Relaxed structures: IrO2

Biaxial strain was applied to IrO2 in the (110) plane. Positive strain is tensile. The atoms and the rest of the lattice relaxed, so that the only stress is the imposed one.

IrO2 (P42/mnm), +0.5% biaxial strain in the (110) plane, relaxed in PBE:
{"group": "Cmmm", "cell": {"a": 6.388, "b": 6.437, "c": 3.196}, "sites": [["Ir", "2a", 0, 0, 0], ["Ir", "2c", 0, 0.5, 0.5], ["O", "4g", 0.1912, 0.5, 0], ["O", "4j", 0, 0.1913, 0.5]]}

IrO2 (P42/mnm), +1% biaxial strain in the (110) plane, relaxed in PBE:
{"group": "Cmmm", "cell": {"a": 6.372, "b": 6.469, "c": 3.212}, "sites": [["Ir", "2a", 0, 0, 0], ["Ir", "2c", 0, 0.5, 0.5], ["O", "4g", 0.1908, 0.5, 0], ["O", "4j", 0, 0.1911, 0.5]]}

IrO2 (P42/mnm), +1.5% biaxial strain in the (110) plane, relaxed in PBE:
{"group": "Cmmm", "cell": {"a": 6.356, "b": 6.501, "c": 3.228}, "sites": [["Ir", "2a", 0, 0, 0], ["Ir", "2c", 0, 0.5, 0.5], ["O", "4g", 0.1904, 0.5, 0], ["O", "4j", 0, 0.1908, 0.5]]}

IrO2 (P42/mnm), +1.5% biaxial strain in the (110) plane, other dimensions held, relaxed in PBE:
{"group": "Cmmm", "cell": {"a": 6.405, "b": 6.501, "c": 3.228}, "sites": [["Ir", "2a", 0, 0, 0], ["Ir", "2c", 0, 0.5, 0.5], ["O", "4g", 0.1907, 0.5, 0], ["O", "4j", 0, 0.1909, 0.5]]}
